Crystal record: Sc2PbZrO6 (P4/mmm)

Sc2PbZrO6 was modelled from Sc2PbHfO6 (P4/mmm; itself made from LaAlO3 by substitution) by replacing Hf by Zr.

VASP relaxed the cell in PBE, with PBE PAW potentials (O, Sc_sv, Zr_sv, Pb_d), a 520 eV cutoff, Gaussian smearing of 0.1 eV. That geometry also served for mBJ (VASP). A copy was also relaxed with the machine-learned potential SevenNet-0.

Computing times, on virtual CPUs of a shared server
Method | k-points | One run
PBE (VASP) | 8×8×4 | 3 min on 1 CPU
mBJ (VASP) | 8×8×4 | 21 min on 2 CPUs
SevenNet-0 | n/a | under 1 s on 1 CPU
One run is the wall time to compute the 10-atom cell from scratch, at fixed geometry with those k-points, plus any analysis of its bands, orbitals and charges, which differs between methods.

A machine-learned potential finds that this structure, once disturbed, distorts and gains at least 424 meV per atom. Spin-orbit coupling is left out of the properties listed below, though the crystal holds Pb.

data_Sc2PbZrO6
_symmetry_space_group_name_H-M 'P4/mmm'
_symmetry_Int_Tables_number 123
_cell_length_a 3.958
_cell_length_b 3.958
_cell_length_c 8.276
_cell_angle_alpha 90
_cell_angle_beta 90
_cell_angle_gamma 90
loop_
_atom_site_label
_atom_site_fract_x
_atom_site_fract_y
_atom_site_fract_z
O1 0 0.5 0.3077
O2 0 0 0
O3 0 0 0.5
Sc1 0 0 0.2595
Zr1 0.5 0.5 0.5
Pb1 0.5 0.5 0

Sc has 6 O at 1.99 to 2.15 Å; Pb has 4 O at 2.80 Å.

Property | PBE | mBJ | SevenNet-0
Band gap (eV) | 1.01 | 1.62 | n/a
Formation energy (eV/atom) | −2.499 | n/a | −2.539
Volume per atom (Å³) | 12.96 | n/a | 13.01
Harmonic-mean electron mass (m_e) | n/a | 0.456 | n/a

In PBE the gap is indirect; the valence edge is mainly O p; the conduction edge is mainly Pb p and O p.

At 0 K, SevenNet-0 finds it unstable, with imaginary vibration at the zone centre (down to 281i cm⁻¹).